Computed properties of RuIr2Si6 (I4/mmm)

This crystal was built from RuCo2Si6 (I4/mmm; itself made from CoSi2 by substitution) by replacing Co by Ir.

Method
The geometry is from PBEsol (GPAW, 650 eV cutoff) under symmetry constraints. Values from the machine-learned potential PET-OMat-S and RPBE (VASP) follow a separate relaxation.

Computing times, on virtual CPUs of a shared server
Method | k-points | One run
PBEsol (GPAW) | 9×9×9 | 3.6 min on 8 CPUs
RPBE (VASP) | 9×9×9 | not given
rSCAN (VASP) | 9×9×9 | not given
PET-OMat-S | n/a | under 1 s on 1 CPU
One run is the wall time to compute the 9-atom cell from scratch, at fixed geometry with those k-points, plus any analysis of its bands, orbitals and charges, which differs between methods.

The density of states is a broadened average over interpolated bands, and can be 20% or more from the value at the Fermi level itself.

Properties
Formation energy (eV/atom): PBEsol gives −0.452, PET-OMat-S gives −0.435, RPBE gives −0.397
Volume per atom (Å³): PBEsol gives 15.17, PET-OMat-S gives 15.59, RPBE gives 15.67
Bulk modulus (GPa): PET-OMat-S gives 179
Density of states at E_F (states/eV per atom): PBEsol gives 0.44, RPBE gives 0.45

It has no band gap in PBEsol, and the states at the Fermi level are mainly Ru d, Ir d and Si p.

Stability
At 0 K, PET-OMat-S finds no imaginary vibration in a supercell of 36 atoms.

Structure
Tetragonal, I4/mmm (No. 139), with a = 3.946 Å, c = 17.532 Å
Si 8g (0, 1/2, 0.0825), 4d (0, 1/2, 1/4)
Ir 4e (0, 0, 0.1669)
Ru 2b (0, 0, 1/2)